Relaxed structures: LaYPt4Ga4

Hydrostatic pressure was applied to LaYPt4Ga4. The atoms and the lattice relaxed at each pressure.

LaYPt4Ga4 (P4mm), at 4 GPa, relaxed in PBEsol:
{"group": "P4mm", "cell": {"a": 4.113, "c": 10.622}, "sites": [["Ga", "1a", 0, 0, 0.1319], ["Ga", "1b", 0.5, 0.5, 0.8627], ["Ga", "2c", 0, 0.5, 0.504], ["La", "1b", 0.5, 0.5, 0.2555], ["Pt", "1a", 0, 0, 0.3647], ["Pt", "1b", 0.5, 0.5, 0.6375], ["Pt", "2c", 0, 0.5, 0.9961], ["Y", "1a", 0, 0, 0.7475]]}

LaYPt4Ga4 (P4mm), at 8 GPa, relaxed in PBEsol:
{"group": "P4mm", "cell": {"a": 4.077, "c": 10.557}, "sites": [["Ga", "1a", 0, 0, 0.1324], ["Ga", "1b", 0.5, 0.5, 0.8623], ["Ga", "2c", 0, 0.5, 0.5039], ["La", "1b", 0.5, 0.5, 0.2552], ["Pt", "1a", 0, 0, 0.3644], ["Pt", "1b", 0.5, 0.5, 0.6377], ["Pt", "2c", 0, 0.5, 0.9962], ["Y", "1a", 0, 0, 0.7477]]}

LaYPt4Ga4 (P4mm), at 12 GPa, relaxed in PBEsol:
{"group": "P4mm", "cell": {"a": 4.045, "c": 10.498}, "sites": [["Ga", "1a", 0, 0, 0.1329], ["Ga", "1b", 0.5, 0.5, 0.8619], ["Ga", "2c", 0, 0.5, 0.5038], ["La", "1b", 0.5, 0.5, 0.2549], ["Pt", "1a", 0, 0, 0.3642], ["Pt", "1b", 0.5, 0.5, 0.6379], ["Pt", "2c", 0, 0.5, 0.9963], ["Y", "1a", 0, 0, 0.7478]]}

LaYPt4Ga4 (P4mm), at 16 GPa, relaxed in PBEsol:
{"group": "P4mm", "cell": {"a": 4.015, "c": 10.445}, "sites": [["Ga", "1a", 0, 0, 0.1333], ["Ga", "1b", 0.5, 0.5, 0.8616], ["Ga", "2c", 0, 0.5, 0.5037], ["La", "1b", 0.5, 0.5, 0.2547], ["Pt", "1a", 0, 0, 0.364], ["Pt", "1b", 0.5, 0.5, 0.6381], ["Pt", "2c", 0, 0.5, 0.9964], ["Y", "1a", 0, 0, 0.748]]}
